Monoclinic Al2S2Te from first principles

Al2S2Te was derived from Al2S2Se (C2/m) by replacing Se by Te.

The geometry is from r2SCAN+D3(BJ) (VASP, 450 eV cutoff) under symmetry constraints. Single-point runs followed with the hybrid HSE06+D3(BJ) (VASP). Values from rev-vdW-DF2 (VASP) and the machine-learned potential SevenNet-l3i5+D3(BJ) follow a separate relaxation.

Computing times, on virtual CPUs of a shared AMD EPYC server
Method | k-points | One run
r2SCAN+D3(BJ) (VASP) | 7×4×7 | not given
rev-vdW-DF2 (VASP) | 7×4×7 | not given
TASK (GPAW) | 7×4×7 | 5.5 min on 8 CPUs
HSE12s (VASP) | 4×3×4 | not given
HSE06+D3(BJ) (VASP) | 4×3×4 | not given
SevenNet-l3i5+D3(BJ) | n/a | under 1 s on 1 CPU
One run is the wall time to compute the 10-atom cell from scratch, at fixed geometry with those k-points, plus any analysis of its bands, orbitals and charges, which differs between methods.

Spin-orbit coupling is left out of the properties listed below, though the crystal holds Te. The formation energy's elemental references include the S8 molecule.

Property | r2SCAN+D3(BJ) | HSE06+D3(BJ) | rev-vdW-DF2 | SevenNet-l3i5+D3(BJ)
Band gap (eV) | 1.00 | 1.33 | 0.46 | n/a
Formation energy (eV/atom) | −0.957 | n/a | −0.882 | −0.852
Volume per atom (Å³) | 23.73 | n/a | 23.41 | 23.42
Bulk modulus (GPa) | 29 | n/a | 30 | 30
Harmonic-mean electron mass (m_e) | 0.615 | n/a | 0.519 | n/a
Harmonic-mean hole mass (m_e) | 0.36 | n/a | 0.36 | n/a
Shear modulus (GPa) | 19 | n/a | 17 | 17

In r2SCAN+D3(BJ) the gap is indirect; the valence edge is mainly Te p. TASK in the program GPAW disagrees on the band gap, giving 1.70 eV.

At 0 K, rev-vdW-DF2 finds no imaginary vibration at the zone centre.

Monoclinic, C2/m (No. 12), with a = 21.355 Å, b = 3.664 Å, c = 6.087 Å, β = 94.7°
Al 4i (0.1061, 0, 0.422), 4i (0.6371, 0, 0.012)
S 4i (0.1004, 0, 0.785), 4i (0.5572, 0, 0.262)
Te 4i (0.2116, 0, 0.238)